Relaxed structures: TiNbO4

Biaxial strain was applied to TiNbO4 in the (100) plane. Positive strain is tensile. Indices refer to the conventional cell of the ordered crystal (Pca21). The atoms and the rest of the lattice relaxed, so that the only stress is the imposed one.

TiNbO4 (Pca21), spin-polarized, relaxed in r2SCAN (VASP) (doubtful):
{"group": "Pca2_1", "cell": {"a": 9.457, "b": 5.308, "c": 5.579}, "sites": [["Nb", "4a", 0.1313, 0.8968, 0.8987], ["O", "4a", 0.0096, 0.0717, 0.6504], ["O", "4a", 0.0123, 0.5709, 0.8508], ["O", "4a", 0.2273, 0.7154, 0.6078], ["O", "4a", 0.2314, 0.2137, 0.8918], ["Ti", "4a", 0.1242, 0.3959, 0.6004]]}

TiNbO4 (Pca21), -1.2% biaxial strain in the (100) plane, spin-polarized, relaxed in PBE (VASP):
{"group": "Pca2_1", "cell": {"a": 9.556, "b": 5.264, "c": 5.558}, "sites": [["Nb", "4a", 0.1313, 0.891, 0.8938], ["O", "4a", 0.0082, 0.0568, 0.6472], ["O", "4a", 0.0123, 0.5551, 0.8542], ["O", "4a", 0.2315, 0.706, 0.6076], ["O", "4a", 0.236, 0.2063, 0.8948], ["Ti", "4a", 0.1233, 0.3889, 0.6025]]}

TiNbO4 (Pca21), -2.4% biaxial strain in the (100) plane, spin-polarized, relaxed in PBE (VASP):
{"group": "Pca2_1", "cell": {"a": 9.69, "b": 5.2, "c": 5.49}, "sites": [["Nb", "4a", 0.1312, 0.8891, 0.8971], ["O", "4a", 0.0086, 0.0529, 0.6475], ["O", "4a", 0.0133, 0.5513, 0.8548], ["O", "4a", 0.2323, 0.7042, 0.6096], ["O", "4a", 0.2375, 0.2054, 0.8914], ["Ti", "4a", 0.1232, 0.3863, 0.5995]]}

TiNbO4 (Pca21), -3.6% biaxial strain in the (100) plane, spin-polarized, relaxed in PBE (VASP):
{"group": "Pca2_1", "cell": {"a": 9.821, "b": 5.136, "c": 5.423}, "sites": [["Nb", "4a", 0.1312, 0.8878, 0.9015], ["O", "4a", 0.0092, 0.0485, 0.6471], ["O", "4a", 0.0148, 0.5473, 0.8566], ["O", "4a", 0.2324, 0.7029, 0.611], ["O", "4a", 0.2395, 0.2045, 0.8872], ["Ti", "4a", 0.1229, 0.3838, 0.5965]]}

TiNbO4 (Pca21), -3.6% biaxial strain in the (100) plane, spin-polarized, relaxed in r2SCAN (VASP) (doubtful):
{"group": "Pca2_1", "cell": {"a": 9.781, "b": 5.115, "c": 5.379}, "sites": [["Nb", "4a", 0.1318, 0.887, 0.907], ["O", "4a", 0.0099, 0.0444, 0.6462], ["O", "4a", 0.0189, 0.5444, 0.8612], ["O", "4a", 0.2305, 0.7041, 0.6112], ["O", "4a", 0.245, 0.2023, 0.878], ["Ti", "4a", 0.1235, 0.3796, 0.5965]]}

TiNbO4 (Pca21), -3.6% biaxial strain in the (100) plane, other dimensions held, spin-polarized, relaxed in PBE (VASP):
{"group": "Pca2_1", "cell": {"a": 9.427, "b": 5.136, "c": 5.423}, "sites": [["Nb", "4a", 0.132, 0.8787, 0.8941], ["O", "4a", 0.0074, 0.0371, 0.6437], ["O", "4a", 0.0109, 0.5367, 0.8586], ["O", "4a", 0.2385, 0.6879, 0.6156], ["O", "4a", 0.2434, 0.1973, 0.8826], ["Ti", "4a", 0.1234, 0.3752, 0.6056]]}
